Au2AgInSn (P-6m2)

This crystal was modelled from Au2CdInSn (P-6m2; itself made from Au2InGa2 by substitution) by replacing Cd by Ag.

ABINIT relaxed the cell in PBEsol, with JTH v2.0 PAW datasets, a 26 Ha cutoff and 0.1 eV Gaussian smearing. A copy was also relaxed with the machine-learned potential MACE-MPA-0.

Computing times, on virtual CPUs of a shared server
Method | k-points | One run
PBEsol (ABINIT) | 9×9×3 | 9.2 min on 16 CPUs
SCAN (VASP) | 9×9×3 | not given
MACE-MPA-0 | n/a | under 1 s on 1 CPU
One run is the wall time to compute the 10-atom cell from scratch, at fixed geometry with those k-points, plus any analysis of its bands, orbitals and charges, which differs between methods.

The density of states is a broadened average over interpolated bands, and can be 20% or more from the value at the Fermi level itself.

Method | Formation energy (eV/atom) | Volume per atom (Å³) | Bulk modulus (GPa) | Density of states at E_F (states/eV per atom)
PBEsol | −0.129 | 21.77 | n/a | 0.35
MACE-MPA-0 | −0.130 | 23.35 | 63 | n/a

It has no band gap in PBEsol.

At 0 K, MACE-MPA-0 finds no imaginary vibration in a supercell of 40 atoms.

data_Au2AgInSn
_symmetry_space_group_name_H-M 'P-6m2'
_symmetry_Int_Tables_number 187
_cell_length_a 4.28
_cell_length_b 4.28
_cell_length_c 13.721
_cell_angle_alpha 90
_cell_angle_beta 90
_cell_angle_gamma 120
loop_
_atom_site_label
_atom_site_fract_x
_atom_site_fract_y
_atom_site_fract_z
Ag1 0.6667 0.3333 0.1925
In1 0 0 0.5
In2 0 0 0
Sn1 0.3333 0.6667 0.3029
Au1 0.6667 0.3333 0.398
Au2 0.3333 0.6667 0.0999